Relaxed structures from a DFT study of N on O's site in LiNbO3 (R3c)

They can include metastable forms and reference structures, such as a clean host or a free molecule. Learned potentials proposed many of the starting structures, and made any amorphous part.

A periodic cell (Li38NNb38O113, atomic moments summing to 0.7 μB), relaxed in r2SCAN:
190
Lattice="7.7065 10.3818 4.6279 12.8441 -1.4831 -4.6279 -5.1376 11.8649 -4.6279" pbc="T T T"
O 8.414 8.957 -7.717
O 6.13 10.481 -7.693
O 8.594 11.689 -7.687
Li 7.754 13.369 -6.97
Li 5.13 8.891 -6.937
Li 10.285 8.893 -6.939
Nb 7.715 10.324 -6.276
Nb 10.274 5.932 -6.237
Nb 2.564 10.381 -6.237
Nb 10.282 14.841 -6.227
O 12.161 3.026 -5.359
O 9.28 4.57 -5.359
O 6.814 5.75 -5.357
O 11.951 5.756 -5.359
O 4.454 7.473 -5.361
O 9.587 7.473 -5.364
O 1.574 9.019 -5.361
O 6.714 8.991 -5.357
O 11.846 9.017 -5.361
O -0.895 10.207 -5.36
O 4.236 10.194 -5.356
O 9.377 10.191 -5.36
O 1.882 11.925 -5.361
N 6.992 11.925 -5.353
O 12.155 11.925 -5.361
O 4.137 13.465 -5.356
O 6.815 14.643 -5.366
O 11.967 14.662 -5.359
O 9.594 16.392 -5.365
O 11.85 17.922 -5.361
O 9.305 13.501 -5.337
Li 10.279 2.967 -4.617
Li 2.57 7.418 -4.618
Li 7.708 7.405 -4.611
Li 12.844 7.419 -4.62
Li -0.003 11.866 -4.619
Li 5.077 11.85 -4.588
Li 10.258 11.874 -4.636
Li 7.711 16.317 -4.619
Li 12.843 16.321 -4.616
Nb 10.276 -0.005 -3.921
Nb 7.706 4.447 -3.922
Nb 12.845 4.454 -3.923
Nb -0.002 8.895 -3.927
Nb 5.142 8.9 -3.924
Nb 10.272 8.895 -3.922
Nb -2.569 13.352 -3.922
Nb 2.558 13.351 -3.921
Nb 7.673 13.354 -3.907
Nb 12.839 13.35 -3.922
Nb 10.271 17.802 -3.922
Nb 15.41 17.782 -3.94
O 10.952 10.441 -3.051
O 5.816 10.452 -3.053
O 8.671 11.976 -3.059
O 8.395 14.927 -3.059
O 16.405 16.43 -3.052
O 8.601 -0.178 -3.045
O 5.819 1.543 -3.05
O 10.976 1.524 -3.031
O 3.56 3.087 -3.05
O 8.704 3.078 -3.049
O 13.848 3.097 -3.048
O 6.03 4.269 -3.048
O 11.17 4.259 -3.044
O 3.253 5.99 -3.048
O 8.392 5.985 -3.045
O 13.527 5.996 -3.048
O 0.995 7.537 -3.047
O 6.128 7.537 -3.041
O 11.266 7.532 -3.048
O -1.679 8.714 -3.05
O 3.464 8.72 -3.047
O 8.595 8.716 -3.046
O 13.732 8.722 -3.048
O 0.68 10.439 -3.048
O 16.095 10.441 -3.043
O -1.579 11.986 -3.046
O 3.553 11.989 -3.042
O 13.833 11.989 -3.043
O 0.882 13.172 -3.047
O 6.016 13.205 -2.994
O 11.158 13.168 -3.049
O 16.302 13.17 -3.04
O -1.886 14.892 -3.045
O 3.25 14.89 -3.046
O 13.526 14.889 -3.045
O 0.993 16.433 -3.048
O 6.124 16.436 -3.045
O 11.27 16.441 -3.044
O 3.459 17.616 -3.048
O 8.598 17.637 -3.043
O 13.74 17.618 -3.048
O 10.957 19.345 -3.048
Li 7.703 1.482 -2.304
Li 0.002 5.934 -2.306
Li 5.137 5.932 -2.305
Li 10.278 5.927 -2.304
Li 15.412 5.938 -2.306
Li 2.566 10.382 -2.305
Li 7.696 10.376 -2.304
Li 12.839 10.385 -2.307
Li -0.003 14.834 -2.303
Li 5.126 14.847 -2.286
Li 10.271 14.837 -2.312
Li 15.41 14.831 -2.303
Li 7.703 19.288 -2.303
Nb 0 2.968 -1.608
Nb 5.133 2.968 -1.609
Nb 10.265 2.961 -1.61
Nb 2.569 7.418 -1.609
Nb 7.704 7.417 -1.606
Nb 12.843 7.418 -1.608
Nb 17.979 7.417 -1.611
Nb -0.006 11.864 -1.608
Nb 5.133 11.874 -1.6
Nb 10.269 11.865 -1.614
Nb 15.414 11.865 -1.607
Nb 2.565 16.31 -1.612
Nb 7.712 16.308 -1.614
Nb 12.843 16.314 -1.607
Nb 5.136 20.765 -1.609
O 1.886 0.062 -0.74
O 4.142 1.604 -0.734
O 1.677 2.793 -0.732
O 6.811 2.791 -0.732
O 4.451 4.51 -0.736
O 9.595 4.502 -0.731
O 6.714 6.05 -0.735
O 1.573 6.055 -0.735
O 11.85 6.05 -0.733
O 4.246 7.241 -0.734
O 9.383 7.237 -0.733
O 14.519 7.247 -0.733
O 1.884 8.96 -0.735
O 7.02 8.959 -0.735
O 12.156 8.961 -0.736
O 17.297 8.96 -0.734
O 4.139 10.505 -0.731
O 9.275 10.503 -0.739
O 14.414 10.505 -0.733
O 19.554 10.505 -0.734
O 1.671 11.69 -0.731
O 6.808 11.688 -0.725
O 11.941 11.688 -0.735
O 17.089 11.686 -0.723
O 4.443 13.408 -0.716
O 9.584 13.408 -0.742
O 14.728 13.406 -0.731
O 1.573 14.95 -0.733
O 11.847 14.95 -0.736
O 6.709 14.958 -0.725
O 4.24 16.138 -0.73
O 9.386 16.139 -0.729
O 1.879 17.86 -0.739
O 7.026 17.858 -0.74
O 4.144 19.393 -0.744
O 1.676 20.583 -0.739
Li 2.569 4.455 0.012
Li 7.708 4.45 0.009
Li 5.136 8.903 0.009
Li 10.272 8.902 0.006
Li 15.412 8.905 0.01
Li 2.562 13.35 0.017
Li 12.841 13.349 0.007
Li 7.703 13.352 0.01
Li 5.144 17.796 0.004
Nb 5.138 5.936 0.705
Nb 10.276 5.937 0.708
Nb 2.566 10.384 0.705
Nb 7.704 10.384 0.706
Nb 12.84 10.383 0.704
Nb 5.137 14.833 0.71
Nb 10.273 14.834 0.704
O 3.467 5.765 1.578
O 5.824 7.478 1.577
O 10.96 7.479 1.577
O 3.559 9.021 1.581
O 8.699 9.02 1.578
O 13.834 9.023 1.581
O 6.027 10.206 1.58
O 11.163 10.204 1.578
O 8.391 11.925 1.581
O 6.129 13.469 1.585
O 8.596 14.652 1.58
O 5.822 16.374 1.584
Li 7.707 7.417 2.315
Li 5.137 11.867 2.325
Li 10.275 11.867 2.322
Li 7.708 10.383 4.617

A periodic cell (Li38NNb38O113, charge +2, atomic moments summing to 0.7 μB), relaxed in r2SCAN:
190
Lattice="7.7065 10.3818 4.6279 12.8441 -1.4831 -4.6279 -5.1376 11.8649 -4.6279" pbc="T T T"
O 6.122 10.307 -7.793
O 8.432 8.925 -7.722
O 8.627 11.63 -7.75
Li 8.05 13.339 -7.097
Li 10.333 8.87 -6.958
Li 5.104 8.84 -6.911
O 6.134 12.776 -6.919
Nb 7.77 10.222 -6.4
Nb 10.279 5.954 -6.243
Nb 2.564 10.386 -6.234
Nb 10.304 14.85 -6.234
N 6.742 12.102 -5.917
O 12.153 3.012 -5.37
O 9.274 4.587 -5.37
O 4.479 7.477 -5.367
O 9.574 7.495 -5.389
O 1.58 9.017 -5.36
O 11.832 9.021 -5.366
O 6.717 9.064 -5.358
O -0.881 10.205 -5.352
O 4.24 10.203 -5.363
O 9.341 10.248 -5.356
O 1.885 11.931 -5.357
O 9.223 13.461 -5.438
O 11.951 14.644 -5.351
O 9.593 16.363 -5.352
O 11.858 17.897 -5.367
O 6.82 5.733 -5.329
O 11.929 5.748 -5.331
O 12.162 11.922 -5.346
O 4.108 13.5 -5.333
O 6.792 14.768 -5.299
Li 10.267 3.055 -4.748
Li 2.579 7.408 -4.629
Li 7.702 7.404 -4.602
Li 12.84 7.422 -4.621
Li 0.015 11.851 -4.615
Li 10.246 11.89 -4.649
Li 12.831 16.283 -4.594
Li 7.707 16.38 -4.616
Li 4.992 11.873 -4.539
Nb 10.223 -0.281 -4.06
Nb 7.694 13.422 -3.961
Nb 15.387 17.706 -3.984
Nb 7.741 4.423 -3.909
Nb 12.863 4.439 -3.946
Nb 0.017 8.905 -3.914
Nb 5.131 8.9 -3.92
Nb 10.268 8.902 -3.928
Nb -2.51 13.327 -3.948
Nb 2.545 13.349 -3.914
Nb 12.855 13.321 -3.896
Nb 10.274 17.789 -3.909
O 5.832 1.547 -3.054
O 8.785 3.034 -3.064
O 3.562 3.084 -3.052
O 13.891 3.097 -3.091
O 11.183 4.085 -3.068
O 6.139 7.541 -3.057
O 11.258 7.535 -3.055
O 8.59 8.707 -3.055
O 10.948 10.439 -3.056
O 5.821 10.46 -3.076
O 8.659 11.997 -3.135
O 6.021 13.147 -3.1
O 11.153 13.173 -3.06
O 0.987 16.43 -3.05
O 16.403 16.416 -3.061
O 10.953 19.345 -3.058
O 8.645 -0.165 -3.025
O 6.058 4.257 -3.039
O 3.251 5.984 -3.049
O 8.414 5.959 -3.029
O 13.492 5.971 -3.04
O 0.993 7.531 -3.044
O -1.671 8.707 -3.048
O 3.459 8.718 -3.042
O 13.739 8.707 -3.042
O 0.697 10.439 -3.032
O 16.119 10.425 -3.013
O -1.557 11.964 -3.049
O 3.546 11.991 -3.049
O 13.853 11.987 -3.012
O 16.328 13.144 -3.018
O 0.872 13.178 -3.034
O -1.884 14.873 -3.042
O 3.246 14.899 -3.03
O 8.395 14.889 -3.043
O 13.533 14.882 -3.035
O 11.276 16.437 -3.039
O 6.125 16.451 -3.034
O 3.464 17.625 -3.032
O 8.596 17.612 -3.046
O 13.754 17.605 -3.043
Li 7.736 1.472 -2.307
Li 0.002 5.928 -2.32
Li 5.145 5.935 -2.335
Li 10.295 5.923 -2.317
Li 15.385 5.935 -2.307
Li 2.575 10.385 -2.295
Li 7.701 10.394 -2.343
Li 12.847 10.384 -2.306
Li -0.006 14.826 -2.282
Li 5.148 14.826 -2.312
Li 10.281 14.833 -2.299
Li 15.42 14.806 -2.288
Li 7.728 19.291 -2.302
Nb 0.022 2.968 -1.618
Nb 5.152 2.951 -1.635
Nb 2.566 7.418 -1.612
Nb 7.711 7.42 -1.607
Nb 12.827 7.416 -1.608
Nb 15.469 11.846 -1.569
Nb 0.006 11.866 -1.591
Nb 5.144 11.87 -1.611
Nb 10.259 11.873 -1.637
Nb 2.589 16.276 -1.615
Nb 7.7 16.328 -1.592
Nb 12.861 16.292 -1.592
Nb 5.154 20.759 -1.606
Nb 10.248 3.023 -1.535
O 1.9 0.062 -0.764
O 11.815 6.048 -0.751
O 9.259 10.513 -0.759
O 1.681 20.577 -0.767
O 4.158 1.586 -0.75
O 1.679 2.788 -0.736
O 6.803 2.802 -0.722
O 4.443 4.501 -0.739
O 9.554 4.526 -0.704
O 1.559 6.046 -0.743
O 6.708 6.048 -0.742
O 4.238 7.231 -0.734
O 9.374 7.247 -0.714
O 14.506 7.206 -0.742
O 17.252 8.893 -0.748
O 1.889 8.951 -0.722
O 7.011 8.952 -0.734
O 12.161 8.96 -0.736
O 4.144 10.512 -0.735
O 14.432 10.497 -0.729
O 19.55 10.544 -0.654
O 1.679 11.687 -0.708
O 6.812 11.691 -0.736
O 11.928 11.681 -0.743
O 4.462 13.415 -0.741
O 9.581 13.406 -0.746
O 14.76 13.386 -0.713
O 6.71 14.949 -0.735
O 11.852 14.942 -0.728
O 1.578 14.953 -0.715
O 4.239 16.142 -0.712
O 9.383 16.135 -0.732
O 1.866 17.855 -0.746
O 7.025 17.862 -0.723
O 4.15 19.393 -0.747
O 17.131 11.694 -0.625
Li 2.551 4.445 0
Li 7.687 4.464 0.031
Li 15.326 8.846 -0.014
Li 5.126 8.9 -0.041
Li 10.273 8.921 -0.007
Li 2.582 13.347 0.033
Li 7.704 13.345 -0.002
Li 12.851 13.339 -0.009
Li 5.157 17.798 0.009
Nb 5.123 5.87 0.655
Nb 10.283 5.965 0.734
Nb 2.57 10.38 0.714
Nb 7.711 10.369 0.693
Nb 12.839 10.388 0.696
Nb 5.153 14.824 0.713
Nb 10.274 14.828 0.702
O 3.47 5.753 1.593
O 5.837 7.454 1.557
O 10.992 7.493 1.584
O 3.565 9.002 1.569
O 8.713 9.019 1.566
O 13.855 9.034 1.57
O 6.035 10.198 1.587
O 11.172 10.203 1.573
O 8.375 11.909 1.597
O 6.133 13.451 1.582
O 8.594 14.641 1.585
O 5.824 16.364 1.596
Li 5.17 11.851 2.219
Li 7.744 7.407 2.285
Li 10.274 11.853 2.298
Nb 5.183 8.761 2.922
Li 7.752 10.384 4.546

A periodic cell (Li38NNb38O113, charge +5), relaxed in r2SCAN:
190
Lattice="7.7065 10.3818 4.6279 12.8441 -1.4831 -4.6279 -5.1376 11.8649 -4.6279" pbc="T T T"
O 8.532 8.828 -7.708
O 6.164 10.513 -7.689
O 8.615 11.636 -7.727
Li 10.447 8.826 -6.941
Li 5.156 8.927 -6.896
Nb 7.879 10.117 -6.558
N 6.669 12.957 -6.377
Nb 10.261 5.956 -6.248
Nb 2.583 10.39 -6.24
Nb 10.22 14.798 -6.223
O 6.701 13.958 -5.602
O 9.257 4.588 -5.37
O 6.812 5.832 -5.39
O 4.476 7.512 -5.38
O 9.597 7.503 -5.386
O 1.588 9.036 -5.359
O 11.847 9.037 -5.369
O 6.724 9.138 -5.404
O 4.252 10.243 -5.362
O 9.341 10.267 -5.354
O 12.178 11.927 -5.35
O 1.896 11.957 -5.381
O 4.141 13.518 -5.393
O 11.899 14.613 -5.361
O 11.842 17.88 -5.394
O 12.155 2.942 -5.277
O 11.908 5.711 -5.312
O -0.877 10.214 -5.343
O 9.209 13.419 -5.293
O 9.551 16.324 -5.335
Li 10.241 3.011 -4.976
Li 12.775 16.233 -4.676
Li 2.587 7.439 -4.601
Li 12.828 7.43 -4.636
Li 7.712 7.537 -4.625
Li 10.316 11.84 -4.645
Li 0.03 11.851 -4.633
Li 4.931 11.894 -4.484
Li 7.765 16.597 -4.516
Nb 7.586 4.616 -4.07
Nb 15.35 17.607 -4.063
Nb 12.852 4.46 -3.931
Nb 0.035 8.927 -3.911
Nb 5.154 8.93 -3.931
Nb 10.273 8.942 -3.931
Nb -2.473 13.309 -3.949
Nb 12.834 13.338 -3.903
Nb 2.533 13.352 -3.949
Nb 10.283 17.845 -3.948
Nb 7.906 13.383 -3.751
Li 13.084 1.435 -3.727
O 6.104 13.153 -3.182
O 8.577 3.049 -3.125
O 13.827 3.064 -3.061
O 6.005 4.296 -3.076
O 6.163 7.563 -3.08
O 11.283 7.563 -3.065
O 8.611 8.704 -3.056
O 5.836 10.492 -3.086
O 3.568 12.032 -3.065
O 16.343 13.144 -3.05
O 3.262 14.911 -3.06
O 13.521 14.907 -3.066
O 0.99 16.438 -3.061
O 6.199 16.412 -3.145
O 11.283 16.446 -3.064
O 16.404 16.398 -3.072
O 13.759 17.661 -3.055
O 10.982 19.352 -3.055
O 8.647 -0.159 -3.048
O 5.81 1.561 -3.041
O 3.541 3.095 -3.04
O 3.256 5.997 -3.036
O 8.415 5.966 -3.042
O 13.507 5.97 -3.031
O 1.013 7.548 -3.047
O -1.647 8.683 -3.04
O 3.494 8.73 -3.032
O 13.753 8.714 -3.034
O 16.105 10.44 -3.032
O 0.711 10.459 -3.035
O 10.967 10.46 -3.039
O 8.691 11.903 -2.993
O -1.546 11.956 -3.041
O 13.85 11.996 -3.027
O 0.885 13.191 -3.048
O 11.155 13.167 -3.031
O -1.916 14.864 -3.027
O 8.493 14.934 -2.992
O 3.488 17.625 -3.023
O 8.62 17.641 -3.04
O 11.184 4.149 -2.918
O 11.089 1.348 -2.769
Li 7.644 1.398 -2.366
Li 5.202 14.81 -2.385
Li 15.408 14.778 -2.385
Li 15.385 5.93 -2.32
Li 0.01 5.98 -2.322
Li 5.133 5.993 -2.321
Li 10.304 6.032 -2.32
Li 7.697 10.332 -2.301
Li 2.599 10.398 -2.306
Li 12.872 10.39 -2.323
Li -0.034 14.841 -2.271
Li 10.338 14.842 -2.251
Li 7.741 19.316 -2.296
Nb 9.858 3.161 -1.784
Nb 5.154 2.974 -1.651
Nb 2.609 16.223 -1.658
Nb 12.773 16.355 -1.676
Nb 2.562 7.433 -1.607
Nb 7.712 7.409 -1.602
Nb 12.813 7.445 -1.629
Nb 0.038 11.875 -1.584
Nb 5.165 11.87 -1.616
Nb 10.321 11.856 -1.559
Nb 15.417 11.863 -1.602
Nb 7.711 16.381 -1.567
Nb 5.158 20.756 -1.593
O 1.903 0.063 -0.752
O 11.804 6.066 -0.773
O 17.208 8.845 -0.777
O 4.489 13.441 -0.795
O 14.736 13.43 -0.774
O 6.729 14.969 -0.767
O 1.84 17.829 -0.771
O 4.138 19.391 -0.751
O 4.138 1.621 -0.744
O 1.577 2.784 -0.661
O 6.806 2.834 -0.741
O 4.425 4.51 -0.736
O 9.455 4.576 -0.708
O 1.541 6.066 -0.72
O 6.693 6.069 -0.749
O 4.232 7.233 -0.722
O 9.383 7.248 -0.712
O 14.502 7.192 -0.746
O 1.89 8.969 -0.729
O 7.031 8.969 -0.742
O 12.17 8.971 -0.722
O 4.167 10.531 -0.738
O 9.313 10.5 -0.703
O 14.437 10.511 -0.726
O 19.543 10.567 -0.679
O 1.706 11.696 -0.716
O 6.83 11.701 -0.731
O 11.994 11.7 -0.71
O 17.109 11.682 -0.662
O 9.604 13.414 -0.732
O 1.585 14.96 -0.721
O 11.852 14.988 -0.733
O 4.254 16.167 -0.724
O 9.384 16.172 -0.711
O 7.007 17.896 -0.725
O 1.671 20.594 -0.732
Li 5.132 8.899 -0.088
Li 7.712 13.358 -0.059
Li 2.538 4.443 -0.022
Li 10.278 8.912 0.011
Li 15.28 8.858 -0.038
Li 2.602 13.346 0.016
Li 12.855 13.348 -0.022
Li 5.165 17.826 0.019
Li 7.623 4.517 0.066
Nb 17.867 10.089 0.447
Nb 5.071 5.852 0.662
Nb 10.294 5.975 0.731
Nb 2.581 10.378 0.712
Nb 7.717 10.358 0.693
Nb 12.84 10.38 0.717
Nb 5.147 14.859 0.67
Nb 10.29 14.852 0.707
O 3.581 9 1.55
O 6.13 13.456 1.539
O 3.443 5.73 1.613
O 5.855 7.437 1.554
O 10.997 7.482 1.6
O 8.715 9.019 1.583
O 13.873 9.031 1.569
O 6.048 10.196 1.604
O 11.181 10.196 1.593
O 8.4 11.91 1.592
O 8.584 14.687 1.587
O 5.834 16.352 1.605
Li 5.148 11.861 2.109
Li 7.77 7.392 2.221
Li 10.279 11.839 2.297
Nb 5.203 8.718 2.884
Nb 7.708 13.368 2.888
Li 7.735 10.417 4.375

A periodic cell (Li38NNb38O113, charge +4, atomic moments summing to 0.8 μB), relaxed in r2SCAN:
190
Lattice="7.7065 10.3818 4.6279 12.8441 -1.4831 -4.6279 -5.1376 11.8649 -4.6279" pbc="T T T"
O 8.482 8.895 -7.698
O 8.589 11.659 -7.663
O 6 10.702 -7.471
Li 10.445 8.837 -6.958
Li 7.902 13.401 -7.02
Li 5.081 8.878 -6.843
N 6.163 11.759 -6.608
Nb 7.955 10.145 -6.426
Nb 10.285 5.972 -6.242
Nb 2.557 10.402 -6.247
Nb 10.25 14.848 -6.25
O 9.258 4.617 -5.375
O 4.5 7.509 -5.361
O 9.594 7.519 -5.377
O 1.566 9.04 -5.363
O 6.746 9.145 -5.371
O 1.875 11.948 -5.362
O 12.16 11.94 -5.35
O 9.198 13.427 -5.41
O 4.124 13.466 -5.357
O 6.825 14.541 -5.363
O 11.942 14.651 -5.361
O 11.846 17.91 -5.367
O 12.144 3.01 -5.349
O 6.828 5.756 -5.321
O 11.934 5.75 -5.319
O 11.86 9.024 -5.349
O -0.891 10.231 -5.332
O 4.206 10.204 -5.343
O 9.43 10.258 -5.325
O 9.58 16.338 -5.323
Li 10.272 3.146 -4.742
Li 2.599 7.437 -4.612
Li 7.72 7.425 -4.584
Li 12.866 7.424 -4.62
Li 0.004 11.87 -4.609
Li 10.278 11.886 -4.601
Li 12.784 16.303 -4.614
Li 7.683 16.375 -4.626
Li 4.977 11.858 -4.534
Nb 12.797 13.417 -3.956
Nb 15.35 17.644 -4.042
Nb 7.74 4.441 -3.905
Nb 12.87 4.459 -3.946
Nb 0.042 8.927 -3.904
Nb 5.153 8.914 -3.913
Nb 10.309 8.885 -3.89
Nb -2.524 13.34 -3.93
Nb 2.539 13.338 -3.931
Nb 10.28 17.803 -3.892
Nb 7.805 13.506 -3.849
O 8.576 -0.156 -3.087
O 8.79 3.034 -3.074
O 13.89 3.092 -3.069
O 6.17 7.556 -3.066
O 5.84 10.482 -3.082
O 3.562 12.007 -3.056
O 8.697 11.995 -3.106
O 13.792 11.987 -3.054
O 6.08 13.142 -3.139
O 16.3 13.176 -3.079
O 0.995 16.435 -3.056
O 6.179 16.433 -3.06
O 16.407 16.444 -3.057
O 5.822 1.554 -3.038
O 3.569 3.103 -3.036
O 11.204 4.102 -3.043
O 6.064 4.265 -3.029
O 3.266 6.001 -3.025
O 8.423 5.958 -3.016
O 13.516 5.972 -3.028
O 11.278 7.51 -3.036
O 1.01 7.555 -3.03
O -1.653 8.707 -3.041
O 3.491 8.728 -3.024
O 8.621 8.708 -3.043
O 13.742 8.707 -3.034
O 10.962 10.444 -3.034
O 0.699 10.465 -3.024
O 16.1 10.453 -3.037
O -1.572 11.979 -3.032
O 0.882 13.184 -3.034
O 11.161 13.2 -3.049
O -1.892 14.875 -3.03
O 3.261 14.896 -3.037
O 8.494 14.947 -2.971
O 13.538 14.91 -3.047
O 11.296 16.452 -3.037
O 3.483 17.615 -3.043
O 8.609 17.639 -3.016
O 13.76 17.659 -3.024
O 10.962 19.356 -3.045
O 11.105 1.021 -2.716
Li 7.723 10.39 -2.352
Li 7.714 1.493 -2.31
Li 0.009 5.942 -2.322
Li 10.305 5.924 -2.294
Li 5.164 5.952 -2.339
Li 15.4 5.956 -2.299
Li 12.799 10.349 -2.313
Li 2.598 10.398 -2.289
Li -0.003 14.832 -2.308
Li 5.188 14.82 -2.334
Li 15.443 14.846 -2.284
Li 7.725 19.314 -2.294
Li 10.344 14.875 -2.217
Nb 15.249 11.91 -1.73
Nb 2.616 16.247 -1.653
Nb -0.004 2.973 -1.61
Nb 5.153 2.958 -1.625
Nb 10.242 2.995 -1.557
Nb 2.586 7.426 -1.599
Nb 7.722 7.422 -1.596
Nb 12.841 7.416 -1.597
Nb 0.015 11.883 -1.577
Nb 5.173 11.88 -1.623
Nb 10.269 11.88 -1.609
Nb 12.872 16.323 -1.582
Nb 5.156 20.778 -1.592
Nb 7.706 16.386 -1.55
O 17.206 8.905 -0.757
O 17.08 11.836 -0.756
O 4.496 13.444 -0.779
O 1.85 17.857 -0.759
O 4.125 19.415 -0.752
O 1.891 0.073 -0.732
O 4.142 1.614 -0.719
O 1.644 2.776 -0.705
O 6.815 2.809 -0.727
O 4.444 4.508 -0.722
O 9.594 4.481 -0.684
O 11.829 6.041 -0.746
O 1.568 6.057 -0.731
O 6.708 6.063 -0.733
O 4.25 7.247 -0.707
O 9.391 7.223 -0.708
O 14.514 7.193 -0.73
O 1.906 8.971 -0.723
O 7.03 8.961 -0.735
O 12.171 8.963 -0.73
O 4.165 10.546 -0.728
O 9.281 10.515 -0.743
O 14.44 10.522 -0.737
O 19.502 10.507 -0.703
O 1.688 11.706 -0.709
O 6.828 11.706 -0.727
O 11.948 11.696 -0.736
O 9.603 13.423 -0.725
O 14.728 13.422 -0.737
O 1.585 14.965 -0.727
O 6.725 14.982 -0.735
O 11.855 14.982 -0.717
O 4.251 16.177 -0.725
O 9.383 16.174 -0.685
O 7.002 17.902 -0.707
O 1.644 20.653 -0.668
Li 5.142 8.928 -0.05
Li 2.611 13.363 -0.075
Li 2.545 4.439 -0.013
Li 7.696 4.478 0.01
Li 15.276 8.824 0.015
Li 10.277 8.91 0
Li 7.706 13.367 0.016
Li 12.831 13.37 0.02
Li 5.16 17.842 0.027
Nb 17.677 10.387 0.269
Nb 5.113 5.867 0.661
Nb 10.311 5.966 0.741
Nb 2.57 10.384 0.712
Nb 7.729 10.376 0.697
Nb 12.828 10.4 0.706
Nb 10.272 14.849 0.728
Nb 5.148 14.856 0.701
O 3.471 5.751 1.619
O 5.857 7.447 1.596
O 10.996 7.487 1.606
O 3.58 9.026 1.579
O 8.722 9.022 1.573
O 13.838 9.033 1.562
O 6.044 10.183 1.579
O 11.169 10.216 1.589
O 8.375 11.914 1.608
O 6.137 13.482 1.563
O 8.599 14.647 1.61
O 5.823 16.381 1.602
Li 5.171 11.858 1.944
Li 7.792 7.392 2.23
Li 10.266 11.874 2.31
Nb 5.196 8.748 2.915
Li 7.744 10.44 4.395

A periodic cell (Li16NNb16O47, charge +3, atomic moments summing to 1.6 μB), relaxed in r2SCAN:
80
Lattice="-5.1376 -8.8986 0 -10.2753 0 0 -5.1376 -2.9662 -9.2559" pbc="T T T"
Li -12.751 -7.455 -9.206
Li -10.247 -2.976 -9.219
Nb -15.343 -6.044 -8.668
Nb -17.886 -10.393 -8.599
Nb -12.881 -10.371 -8.519
Nb -10.275 -5.887 -8.546
O -9.356 -10.659 -7.834
Li -10.272 -8.929 -7.85
O -17.322 -8.835 -7.665
O -12.185 -8.802 -7.672
O -9.261 -7.295 -7.675
O -14.613 -4.468 -7.662
O -9.575 -4.377 -7.657
O -11.833 -2.873 -7.671
O -14.543 -10.552 -7.642
O -14.46 -7.29 -7.608
O -11.918 -6.153 -7.632
O -6.782 -5.964 -7.618
O -6.68 -2.703 -7.503
Li -15.427 -8.931 -6.865
Li -12.716 -4.53 -6.899
Li -7.717 -4.266 -6.903
Nb -4.954 -3.179 -6.454
Nb -7.606 -7.198 -6.448
Nb -12.805 -7.452 -6.185
Nb -10.308 -2.969 -6.222
N -9.839 -9.727 -5.692
O -8.731 -9.106 -5.517
O -16.387 -7.639 -5.361
O -6.097 -4.223 -5.351
O -8.614 -3.178 -5.352
O -16.104 -10.339 -5.322
O -13.848 -8.791 -5.332
O -13.503 -5.894 -5.343
O -8.401 -5.919 -5.315
O -11.277 -4.339 -5.34
O -13.703 -3.147 -5.338
O -11.162 -7.637 -5.227
Li -15.399 -5.929 -4.608
Li -10.268 -5.891 -4.636
Li -12.756 -1.625 -4.47
Li -7.993 -1.534 -4.504
Nb -15.458 -8.884 -3.913
Nb -12.838 -4.473 -3.899
Nb -7.702 -4.429 -3.921
Nb -10.338 -8.771 -3.71
O -14.762 -7.349 -3.057
O -6.718 -5.793 -3.052
O -4.249 -4.625 -3.052
O -7.026 -2.854 -3.08
O -12.022 -9.065 -3.018
O -6.854 -9.086 -3.032
O -9.49 -7.31 -2.977
O -11.83 -5.823 -3.017
O -9.376 -4.61 -3.004
O -12.184 -2.912 -3.007
O -9.308 -1.35 -3.016
O -4.198 -1.321 -3.034
Li -10.31 -2.935 -2.451
Li -12.908 -7.38 -2.294
Li -7.639 -7.407 -2.261
Li -5.12 -2.962 -2.32
Nb -10.248 -5.895 -1.602
Nb -5.152 -5.914 -1.645
Nb -7.719 -1.507 -1.593
Nb -2.551 -1.472 -1.566
O -13.499 -8.858 -0.759
O -11.242 -7.305 -0.755
O -8.367 -8.823 -0.675
O -6.144 -7.241 -0.69
O -13.763 -6.14 -0.731
O -8.622 -6.072 -0.673
O -11.028 -4.387 -0.672
O -5.791 -4.398 -0.691
O -8.69 -2.915 -0.7
O -3.57 -2.83 -0.726
O -6.049 -1.668 -0.709
O -11.157 -1.634 -0.688
Li -15.376 -8.815 -0.168
Li -2.672 -4.479 -0.164
